Computed properties of Fe3NiC (Pm-3m)

This crystal was modelled from Fe3NiN (Pm-3m) by replacing N by C.

Structure relaxed by PBEsol in the program Quantum ESPRESSO. Also run on that structure: r2SCAN (VASP). Relaxed separately: LDA (VASP).

Computing times, on virtual CPUs of a shared server
Method | k-points | One run
PBEsol (Quantum ESPRESSO) | 10×10×10 | 1.7 min on 4 CPUs
LDA (VASP) | 10×10×10 | not given
r2SCAN (VASP) | 10×10×10 | not given
One run is the wall time to compute the 5-atom cell from scratch, at fixed geometry with those k-points, plus any analysis of its bands, orbitals and charges, which differs between methods.

The density of states is a broadened average over interpolated bands, and can be 20% or more from the value at the Fermi level itself. The formation energy's elemental references include diamond-cubic C. Bulk Fe3NiC was computed with parallel spins. At its relaxed geometry under PBEsol, one antiparallel start ends about 80 meV per magnetic atom higher, and no other order was tried.

data_Fe3NiC
_symmetry_space_group_name_H-M 'Pm-3m'
_symmetry_Int_Tables_number 221
_cell_length_a 3.693
_cell_length_b 3.693
_cell_length_c 3.693
_cell_angle_alpha 90
_cell_angle_beta 90
_cell_angle_gamma 90
loop_
_atom_site_label
_atom_site_fract_x
_atom_site_fract_y
_atom_site_fract_z
C1 0.5 0.5 0.5
Fe1 0 0.5 0.5
Ni1 0 0 0

In PBEsol it is unstable against its elements.

Property | PBEsol | r2SCAN | LDA
Formation energy (eV/atom) | 0.075 | n/a | 0.075
Spin moment per atom (μB) | 1.23 | 1.68 | 1.16
Volume per atom (Å³) | 10.08 | n/a | 9.85
Density of states at E_F (states/eV per atom) | 0.89 | 0.68 | 0.95

It has no band gap in PBEsol, and the states at the Fermi level are mainly Fe d and Ni d.